Relaxed structures: WMo3S7Se

Biaxial strain was applied to WMo3S7Se in the (0001) plane. Positive strain is tensile. The atoms and the rest of the lattice relaxed, so that the only stress is the imposed one.

WMo3S7Se (P3m1), -1% biaxial strain in the (0001) plane, relaxed in PBE+D3(BJ):
{"group": "P3m1", "cell": {"a": 3.134, "c": 24.453}, "sites": [["Mo", "1a", 0, 0, 0.6278], ["Mo", "1c", "2/3", "1/3", 0.371], ["Mo", "1c", "2/3", "1/3", 0.8753], ["S", "1a", 0, 0, 0.3072], ["S", "1a", 0, 0, 0.8111], ["S", "1a", 0, 0, 0.9396], ["S", "1c", "2/3", "1/3", 0.0588], ["S", "1c", "2/3", "1/3", 0.1882], ["S", "1c", "2/3", "1/3", 0.5635], ["S", "1c", "2/3", "1/3", 0.692], ["Se", "1a", 0, 0, 0.4421], ["W", "1a", 0, 0, 0.1235]]}

WMo3S7Se (P3m1), +1% biaxial strain in the (0001) plane, relaxed in PBE+D3(BJ):
{"group": "P3m1", "cell": {"a": 3.197, "c": 24.284}, "sites": [["Mo", "1a", 0, 0, 0.6277], ["Mo", "1c", "2/3", "1/3", 0.371], ["Mo", "1c", "2/3", "1/3", 0.8753], ["S", "1a", 0, 0, 0.3078], ["S", "1a", 0, 0, 0.8115], ["S", "1a", 0, 0, 0.9391], ["S", "1c", "2/3", "1/3", 0.0593], ["S", "1c", "2/3", "1/3", 0.1877], ["S", "1c", "2/3", "1/3", 0.5639], ["S", "1c", "2/3", "1/3", 0.6915], ["Se", "1a", 0, 0, 0.4416], ["W", "1a", 0, 0, 0.1235]]}

WMo3S7Se (P3m1), +2% biaxial strain in the (0001) plane, relaxed in PBE+D3(BJ):
{"group": "P3m1", "cell": {"a": 3.229, "c": 24.206}, "sites": [["Mo", "1a", 0, 0, 0.6277], ["Mo", "1c", "2/3", "1/3", 0.371], ["Mo", "1c", "2/3", "1/3", 0.8753], ["S", "1a", 0, 0, 0.308], ["S", "1a", 0, 0, 0.8117], ["S", "1a", 0, 0, 0.9389], ["S", "1c", "2/3", "1/3", 0.0596], ["S", "1c", "2/3", "1/3", 0.1875], ["S", "1c", "2/3", "1/3", 0.5641], ["S", "1c", "2/3", "1/3", 0.6913], ["Se", "1a", 0, 0, 0.4414], ["W", "1a", 0, 0, 0.1235]]}

WMo3S7Se (P3m1), +2% biaxial strain in the (0001) plane, other dimensions held, relaxed in PBE+D3(BJ):
{"group": "P3m1", "cell": {"a": 3.229, "c": 24.375}, "sites": [["Mo", "1a", 0, 0, 0.6276], ["Mo", "1c", "2/3", "1/3", 0.3711], ["Mo", "1c", "2/3", "1/3", 0.8753], ["S", "1a", 0, 0, 0.3085], ["S", "1a", 0, 0, 0.8121], ["S", "1a", 0, 0, 0.9385], ["S", "1c", "2/3", "1/3", 0.06], ["S", "1c", "2/3", "1/3", 0.1872], ["S", "1c", "2/3", "1/3", 0.5644], ["S", "1c", "2/3", "1/3", 0.6908], ["Se", "1a", 0, 0, 0.441], ["W", "1a", 0, 0, 0.1236]]}
